Sn3Si5C8 (P3m1)

Sn3Si5C8 was modelled from Ge3Si5C8 (P3m1; itself made from Si by substitution) by replacing Ge by Sn.

Method
The geometry is from rev-vdW-DF2 (VASP, 520 eV cutoff) under symmetry constraints. Single-point runs followed with the hybrid HSE06 (VASP).

Computing times, on virtual CPUs of a shared Intel Xeon server
Method | k-points | One run
rev-vdW-DF2 (VASP) | 12×12×1 | 2.7 min on 8 CPUs
OFR2 (VASP) | 12×12×1 | 4.2 min on 2 CPUs
r2SCAN+rVV10 (VASP) | 12×12×1 | 3.8 min on 16 CPUs
HSE06 (VASP) | 12×12×1 | 55 min on 16 CPUs
One run is the wall time to compute the 16-atom cell from scratch, at fixed geometry with those k-points, plus any analysis of its bands, orbitals and charges, which differs between methods. HSE06 (VASP) takes its exact exchange from every second k-point along each axis.

A machine-learned potential finds that this structure, once disturbed, distorts and gains at least 48 meV per atom. The formation energy's elemental references include diamond-cubic C. HSE06 tends to make a metal's bands too wide and its moments too large, so a GGA is often nearer to measurement. The density of states is a broadened average over interpolated bands, and can be 20% or more from the value at the Fermi level itself.

Structure
data_Sn3Si5C8
_symmetry_space_group_name_H-M 'P3m1'
_symmetry_Int_Tables_number 156
_cell_length_a 3.003
_cell_length_b 3.003
_cell_length_c 26.766
_cell_angle_alpha 90
_cell_angle_beta 90
_cell_angle_gamma 120
loop_
_atom_site_label
_atom_site_fract_x
_atom_site_fract_y
_atom_site_fract_z
C1 0 0 0.1568
C2 0.3333 0.6667 0.2525
C3 0 0 0.2727
C4 0.3333 0.6667 0.3517
C5 0 0 0.3303
C6 0.3333 0.6667 0.4097
C7 0 0 0.7892
C8 0.3333 0.6667 0.9145
Si1 0 0 0.0857
Si2 0.3333 0.6667 0.1809
Si3 0 0 0.436
Si4 0.3333 0.6667 0.7649
Si5 0.3333 0.6667 0.9835
Sn1 0.3333 0.6667 0.6636
Sn2 0 0 0.5364
Sn3 0 0 0.8716

Properties
Property | Method and value
Formation energy (eV/atom) | rev-vdW-DF2 gives 0.643
Volume per atom (Å³) | rev-vdW-DF2 gives 13.07
Density of states within 0.4 eV of E_F (states/eV per atom) | rev-vdW-DF2 gives 0.20, HSE06 gives 0.15

It has no band gap in rev-vdW-DF2, and the states at the Fermi level are mainly C p, Sn p and Si p. It has none in HSE06 either.

Stability
In rev-vdW-DF2 it is unstable against its elements.